Relaxed structures: CuMo7

In CuMo7, every Cu atom was replaced by Zr or Ta. Each began in the structure of CuMo7, and the atoms and the lattice relaxed within its symmetry.

ZrMo7 (P4/mmm), relaxed in PBEsol (GPAW):
{"group": "P4/mmm", "cell": {"a": 4.468, "c": 6.349}, "sites": [["Mo", "1b", 0, 0, 0.5], ["Mo", "1c", 0.5, 0.5, 0], ["Mo", "1d", 0.5, 0.5, 0.5], ["Mo", "4i", 0, 0.5, 0.2563], ["Zr", "1a", 0, 0, 0]]}

TaMo7 (P4/mmm), relaxed in PBEsol (GPAW):
{"group": "P4/mmm", "cell": {"a": 4.446, "c": 6.304}, "sites": [["Mo", "1b", 0, 0, 0.5], ["Mo", "1c", 0.5, 0.5, 0], ["Mo", "1d", 0.5, 0.5, 0.5], ["Mo", "4i", 0, 0.5, 0.253], ["Ta", "1a", 0, 0, 0]]}
